Relaxed structures: VWMoMn

In VWMoMn, every W atom was replaced by Cr, Nb or Ta. Each began in the structure of VWMoMn, and the atoms and the lattice relaxed within its symmetry.

VWMoMn (P42/mmc), relaxed in PBEsol (GPAW):
{"group": "P4_2/mmc", "cell": {"a": 4.254, "c": 6.026}, "sites": [["Mn", "2d", 0, 0.5, 0.5], ["Mo", "2c", 0, 0.5, 0], ["V", "2e", 0, 0, 0.25], ["W", "2f", 0.5, 0.5, 0.25]]}

VWMoMn (P42/mmc), relaxed in OFR2 (VASP):
{"group": "P4_2/mmc", "cell": {"a": 4.26, "c": 6.037}, "sites": [["Mn", "2d", 0, 0.5, 0.5], ["Mo", "2c", 0, 0.5, 0], ["V", "2e", 0, 0, 0.25], ["W", "2f", 0.5, 0.5, 0.25]]}

VNbMoMn (P42/mmc), relaxed in r2SCAN (VASP) (doubtful: a missing or small moment may come from starting with too little spin, or none):
{"group": "P4_2/mmc", "cell": {"a": 4.32, "c": 6.135}, "sites": [["Mn", "2d", 0, 0.5, 0.5], ["Mo", "2c", 0, 0.5, 0], ["Nb", "2f", 0.5, 0.5, 0.25], ["V", "2e", 0, 0, 0.25]]}

VTaMoMn (P42/mmc), relaxed in r2SCAN (VASP) (doubtful: a missing or small moment may come from starting with too little spin, or none):
{"group": "P4_2/mmc", "cell": {"a": 4.323, "c": 6.145}, "sites": [["Mn", "2d", 0, 0.5, 0.5], ["Mo", "2c", 0, 0.5, 0], ["Ta", "2f", 0.5, 0.5, 0.25], ["V", "2e", 0, 0, 0.25]]}

VTaMoMn (P42/mmc), relaxed in OFR2 (VASP):
{"group": "P4_2/mmc", "cell": {"a": 4.302, "c": 6.118}, "sites": [["Mn", "2d", 0, 0.5, 0.5], ["Mo", "2c", 0, 0.5, 0], ["Ta", "2f", 0.5, 0.5, 0.25], ["V", "2e", 0, 0, 0.25]]}

VNbMoMn (P42/mmc), held on the lattice of VWMoMn, spin-polarized, relaxed in PBEsol (GPAW):
{"group": "P4_2/mmc", "cell": {"a": 4.254, "c": 6.026}, "sites": [["Mn", "2d", 0, 0.5, 0.5], ["Mo", "2c", 0, 0.5, 0], ["Nb", "2f", 0.5, 0.5, 0.25], ["V", "2e", 0, 0, 0.25]]}

VNbMoMn (P42/mmc), held on the lattice of VWMoMn, spin-polarized, relaxed in r2SCAN (VASP) (doubtful):
{"group": "P4_2/mmc", "cell": {"a": 4.279, "c": 6.062}, "sites": [["Mn", "2d", 0, 0.5, 0.5], ["Mo", "2c", 0, 0.5, 0], ["Nb", "2f", 0.5, 0.5, 0.25], ["V", "2e", 0, 0, 0.25]]}
